Relaxed structures: YPO4

One point defect at a time was put into YPO4: O vacancy; P vacancy; Y vacancy. The perfect cell has 36 atoms. Its lattice was held, and the atoms relaxed.

A neutral O vacancy in YPO4 (I41/amd), 36-atom cell, relaxed in r2SCAN (VASP):
35
Lattice="0 6.8914 0 6.8914 0 0 3.4457 -3.4457 -9.0435" pbc="T T T"
O 5.683 3.475 -8.488
O 8.1 3.475 -8.488
O 5.686 -0.002 -8.086
O 8.096 -0.002 -8.086
Y 3.446 0.095 -7.526
P 6.891 3.457 -7.531
O 3.446 2.285 -7.01
O 6.891 -2.235 -6.571
O 6.891 2.242 -6.592
P 3.446 3.594 -6.09
Y 6.891 -0.003 -6.03
O 2.248 -0.041 -5.499
O 4.643 -0.041 -5.499
O 2.238 3.448 -5.068
O 4.654 3.448 -5.068
P 3.446 -0.026 -4.526
Y 6.891 3.436 -4.521
O 6.891 -1.217 -3.96
O 6.891 1.187 -3.979
O 3.446 -1.216 -3.557
O 3.446 1.181 -3.579
Y 3.446 3.427 -3.055
P 6.891 -0.009 -3.012
O 1.204 3.398 -2.436
O 5.687 3.398 -2.436
O 1.202 -0.001 -2.05
O 5.69 -0.001 -2.05
Y 3.446 0.001 -1.509
P 6.891 3.413 -1.486
O 3.446 2.24 -0.96
O 3.446 4.654 -0.955
O 6.891 4.643 -0.552
O 6.891 2.237 -0.477
P 3.446 3.445 -0.007
Y 6.891 6.868 -0.002

A neutral O vacancy in YPO4 (I41/amd), 36-atom cell, relaxed in PBEsol (Quantum ESPRESSO):
35
Lattice="0 6.8933 0 6.8933 0 0 3.4467 -3.4467 -9.0044" pbc="T T T"
O 5.678 3.478 -8.464
O 8.109 3.478 -8.464
O 5.682 -0.002 -8.037
O 8.104 -0.002 -8.037
Y 3.447 0.102 -7.493
P 6.893 3.458 -7.498
O 3.447 2.282 -6.993
O 6.893 -2.229 -6.528
O 6.893 2.236 -6.55
P 3.447 3.603 -6.067
Y 6.893 -0.004 -6.005
O 2.243 -0.043 -5.49
O 4.65 -0.043 -5.49
O 2.233 3.448 -5.033
O 4.661 3.448 -5.033
P 3.447 -0.028 -4.507
Y 6.893 3.437 -4.501
O 6.893 -1.224 -3.957
O 6.893 1.193 -3.977
O 3.447 1.186 -3.55
O 3.447 -1.223 -3.527
P 6.893 -0.009 -3.001
Y 3.447 3.427 -3.043
O 1.21 3.397 -2.439
O 5.683 3.397 -2.439
O 1.208 0 -2.027
O 5.685 0 -2.027
Y 3.447 0.001 -1.502
P 6.893 3.413 -1.479
O 3.447 2.235 -0.971
O 3.447 4.661 -0.967
O 6.893 2.234 -0.456
O 6.893 4.653 -0.539
P 3.447 3.446 -0.008
Y 6.893 6.871 -0.005

A neutral P vacancy in YPO4 (I41/amd), 36-atom cell, spin-polarized, relaxed in r2SCAN (VASP):
35
Lattice="0 6.8914 0 6.8914 0 0 3.4457 -3.4457 -9.0435" pbc="T T T"
Y 10.324 -3.443 -9.038
P 6.878 0.003 -9.032
O 5.856 3.449 -8.197
O 7.9 3.449 -8.197
O 5.664 0.003 -8.094
O 8.092 0.003 -8.094
Y 3.432 0.003 -7.547
O 3.432 -2.244 -7.03
O 3.432 2.249 -7.03
O 6.878 -2.184 -6.633
O 6.878 2.19 -6.633
P 3.432 3.449 -6.061
Y 6.878 0.003 -6.048
O 2.231 0.003 -5.468
O 4.633 0.003 -5.468
O 2.233 3.449 -5.105
O 4.632 3.449 -5.105
Y 6.878 3.449 -4.667
P 3.432 0.003 -4.503
O 6.878 -1.203 -3.945
O 6.878 1.209 -3.945
O 3.432 -1.196 -3.538
O 3.432 1.202 -3.538
P 6.878 0.003 -2.996
Y 3.432 3.449 -3.022
O 1.195 3.449 -2.491
O 5.67 3.449 -2.491
O 1.19 0.003 -2.009
O 5.675 0.003 -2.009
P 6.878 3.449 -1.546
Y 3.432 0.003 -1.437
O 3.432 2.239 -0.947
O 3.432 4.659 -0.947
O 6.878 2.244 -0.571
O 6.878 4.654 -0.571

A neutral P vacancy in YPO4 (I41/amd), 36-atom cell, spin-polarized, relaxed in PBEsol (Quantum ESPRESSO):
35
Lattice="0 6.8933 0 6.8933 0 0 3.4467 -3.4467 -9.0044" pbc="T T T"
Y 10.327 -3.444 -9
P 6.88 0.003 -8.992
O 5.855 3.449 -8.165
O 7.905 3.45 -8.165
O 5.659 0.003 -8.045
O 8.101 0.003 -8.045
Y 3.433 0.003 -7.516
O 3.433 -2.238 -7.015
O 3.433 2.244 -7.015
O 6.88 -2.185 -6.597
O 6.879 2.191 -6.597
Y 6.88 0.003 -6.024
P 3.433 3.45 -6.037
O 2.226 0.003 -5.458
O 4.64 0.003 -5.458
O 2.228 3.45 -5.07
O 4.639 3.45 -5.07
Y 6.88 3.45 -4.655
P 3.433 0.003 -4.483
O 6.88 -1.21 -3.939
O 6.88 1.216 -3.939
O 3.433 -1.202 -3.506
O 3.433 1.208 -3.506
P 6.88 0.003 -2.982
Y 3.433 3.45 -3.009
O 1.202 3.45 -2.496
O 5.665 3.45 -2.496
O 1.197 0.003 -1.984
O 5.67 0.003 -1.984
P 6.88 3.45 -1.542
Y 3.433 0.003 -1.429
O 3.433 2.233 -0.955
O 3.433 4.666 -0.955
O 6.88 2.239 -0.556
O 6.88 4.66 -0.556

A neutral Y vacancy in YPO4 (I41/amd), 36-atom cell, spin-polarized, relaxed in r2SCAN (VASP):
{"group": "I-4m2", "cell": {"a": 6.891, "c": 18.087}, "sites": [["O", "8i", 0, 0.174, 0.0534], ["O", "8i", 0, 0.1747, 0.7198], ["O", "8i", 0, 0.1797, 0.3825], ["O", "8i", 0, 0.3246, 0.8597], ["O", "8i", 0, 0.3252, 0.1973], ["O", "8i", 0, 0.337, 0.5317], ["P", "2a", 0, 0, 0], ["P", "2c", 0, 0.5, 0.25], ["P", "4e", 0, 0, 0.3342], ["P", "4f", 0, 0.5, 0.5892], ["Y", "2d", 0, 0.5, 0.75], ["Y", "4e", 0, 0, 0.1675], ["Y", "4f", 0, 0.5, 0.0837]]}

A neutral Y vacancy in YPO4 (I41/amd), 36-atom cell, spin-polarized, relaxed in PBEsol (Quantum ESPRESSO):
{"group": "I-4m2", "cell": {"a": 6.893, "c": 18.009}, "sites": [["O", "8i", 0, 0.1749, 0.5541], ["O", "8i", 0, 0.1754, 0.2203], ["O", "8i", 0, 0.1818, 0.883], ["O", "8i", 0, 0.3239, 0.3592], ["O", "8i", 0, 0.3243, 0.6964], ["O", "8i", 0, 0.3304, 0.0323], ["P", "2b", 0, 0, 0.5], ["P", "2d", 0, 0.5, 0.75], ["P", "4e", 0, 0, 0.1655], ["P", "4f", 0, 0.5, 0.0876], ["Y", "2c", 0, 0.5, 0.25], ["Y", "4e", 0, 0, 0.333], ["Y", "4f", 0, 0.5, 0.5814]]}
